Relaxed structures: LiZn3B

Hydrostatic pressure was applied to LiZn3B. The atoms and the lattice relaxed at each pressure.

LiZn3B (P6/mmm), at 3 GPa, relaxed in PBE (GPAW):
{"group": "P6/mmm", "cell": {"a": 5.205, "c": 5.687}, "sites": [["B", "2d", "1/3", "2/3", 0.5], ["Li", "1a", 0, 0, 0], ["Li", "1b", 0, 0, 0.5], ["Zn", "6i", 0, 0.5, 0.2226]]}

LiZn3B (P6/mmm), at 6 GPa, relaxed in PBE (GPAW):
{"group": "P6/mmm", "cell": {"a": 5.129, "c": 5.655}, "sites": [["B", "2d", "1/3", "2/3", 0.5], ["Li", "1a", 0, 0, 0], ["Li", "1b", 0, 0, 0.5], ["Zn", "6i", 0, 0.5, 0.2214]]}

LiZn3B (P6/mmm), at 9 GPa, relaxed in PBE (GPAW):
{"group": "P6/mmm", "cell": {"a": 5.064, "c": 5.627}, "sites": [["B", "2d", "1/3", "2/3", 0.5], ["Li", "1a", 0, 0, 0], ["Li", "1b", 0, 0, 0.5], ["Zn", "6i", 0, 0.5, 0.2203]]}

LiZn3B (P6/mmm), at 12 GPa, relaxed in PBE (GPAW):
{"group": "P6/mmm", "cell": {"a": 5.006, "c": 5.602}, "sites": [["B", "2d", "1/3", "2/3", 0.5], ["Li", "1a", 0, 0, 0], ["Li", "1b", 0, 0, 0.5], ["Zn", "6i", 0, 0.5, 0.2194]]}
